Relaxed structures: CaPt2AlSi

One point defect at a time was put into CaPt2AlSi: Pt vacancy (4-fold site); C interstitial. The perfect cell has 30 atoms. Its lattice was held, and the atoms relaxed.

CaPt2AlSi (P4/nmm), relaxed in PBEsol:
{"group": "P4/nmm", "origin": 2, "cell": {"a": 4.134, "c": 10.352}, "sites": [["Al", "2b", 0.25, 0.75, 0.5], ["Ca", "2c", 0.25, 0.25, 0.7555], ["Pt", "2a", 0.25, 0.75, 0], ["Pt", "2c", 0.25, 0.25, 0.358], ["Si", "2c", 0.25, 0.25, 0.1274]]}

A neutral Pt vacancy (4-fold site) in CaPt2AlSi (P4/nmm), 30-atom cell, relaxed in r2SCAN:
{"group": "C222", "cell": {"a": 5.887, "b": 17.662, "c": 10.349}, "sites": [["Al", "2c", 0, 0.5, 0.5], ["Al", "2d", 0, 0, 0.5], ["Al", "4h", 0, 0.164, 0.5], ["Al", "4h", 0, 0.3371, 0.5], ["Ca", "4k", 0.25, 0.25, 0.2482], ["Ca", "8l", 0.2495, 0.083, 0.7623], ["Pt", "2b", 0, 0.5, 0], ["Pt", "4g", 0, 0.1683, 0], ["Pt", "4g", 0, 0.3328, 0], ["Pt", "4k", 0.25, 0.25, 0.6362], ["Pt", "8l", 0.2486, 0.0811, 0.3529], ["Si", "4k", 0.25, 0.25, 0.869], ["Si", "8l", 0.2455, 0.0835, 0.1183]]}

A neutral Pt vacancy (4-fold site) in CaPt2AlSi (P4/nmm), 30-atom cell, relaxed in PBEsol:
{"group": "C222", "cell": {"a": 5.846, "b": 17.538, "c": 10.352}, "sites": [["Al", "2c", 0, 0.5, 0.5], ["Al", "2d", 0, 0, 0.5], ["Al", "4h", 0, 0.1643, 0.5], ["Al", "4h", 0, 0.3368, 0.5], ["Ca", "4k", 0.25, 0.25, 0.247], ["Ca", "8l", 0.2485, 0.4167, 0.7616], ["Pt", "2b", 0, 0.5, 0], ["Pt", "4g", 0, 0.1697, 0], ["Pt", "4g", 0, 0.3343, 0], ["Pt", "4k", 0.25, 0.25, 0.6374], ["Pt", "8l", 0.2481, 0.0813, 0.3522], ["Si", "4k", 0.25, 0.25, 0.8689], ["Si", "8l", 0.2401, 0.0822, 0.118]]}

A neutral C interstitial in CaPt2AlSi (P4/nmm), 30-atom cell, relaxed in r2SCAN:
31
Lattice="4.1629 4.1629 0 -8.3257 4.1629 0 0 0 10.3491" pbc="T T T"
Si -0.13 1.952 0.901
Si -4.201 2.126 1.369
Si -4.118 6.206 1.369
Ca 2.04 4.122 2.373
Ca -2.052 4.135 2.499
Ca -6.27 4.19 2.498
Pt -0.058 2.021 3.206
Pt 0.085 6.156 3.723
Pt -4.251 6.33 3.723
Al -4.152 4.164 5.044
Al -2.08 6.255 5.045
Al -0.012 0.039 5.243
Al -2.043 2.069 5.244
C 0.007 2.089 5.258
Al 2.049 2.11 5.251
Al 0.029 4.131 5.251
Pt -6.159 4.1 6.583
Pt -2.145 4.248 6.583
Pt 2.096 4.177 6.764
Ca -4.17 2.098 7.753
Ca 0.017 2.099 7.807
Ca -4.147 6.238 7.753
Si -6.178 4.115 8.96
Si -2.13 4.229 8.96
Si 2.204 4.286 9.157
Pt 2.076 2.104 10.243
Pt -2.308 2.254 10.248
Pt 0.023 4.158 10.244
Pt -3.991 8.099 10.247
Pt -4.245 4.26 10.343
Pt -1.984 6.162 10.343

A neutral C interstitial in CaPt2AlSi (P4/nmm), 30-atom cell, relaxed in PBEsol:
31
Lattice="4.1337 4.1337 0 -8.2674 4.1337 0 0 0 10.3519" pbc="T T T"
Si -0.117 1.95 0.95
Si -4.167 2.109 1.361
Si -4.091 6.167 1.361
Ca 2.031 4.098 2.375
Ca -2.04 4.109 2.492
Ca -6.225 4.16 2.492
Pt -0.045 2.022 3.257
Pt 0.083 6.116 3.708
Pt -4.219 6.284 3.708
Al -4.125 4.135 5.037
Al -2.066 6.209 5.037
Al -0.01 0.026 5.24
Al -2.041 2.057 5.24
Al 2.042 2.089 5.241
Al 0.022 4.109 5.241
C 0.004 2.071 5.305
Pt -6.112 4.063 6.587
Pt -2.137 4.223 6.587
Pt 2.077 4.144 6.762
Ca -4.141 2.081 7.757
Ca 0.017 2.084 7.809
Ca -4.12 6.193 7.757
Si -6.14 4.086 8.952
Si -2.114 4.194 8.952
Si 2.179 4.246 9.138
Pt 2.065 2.085 10.251
Pt -2.272 2.227 10.254
Pt 0.018 4.132 10.252
Pt -4.211 4.223 10.339
Pt -1.977 6.123 10.339
Pt -3.973 8.062 10.254
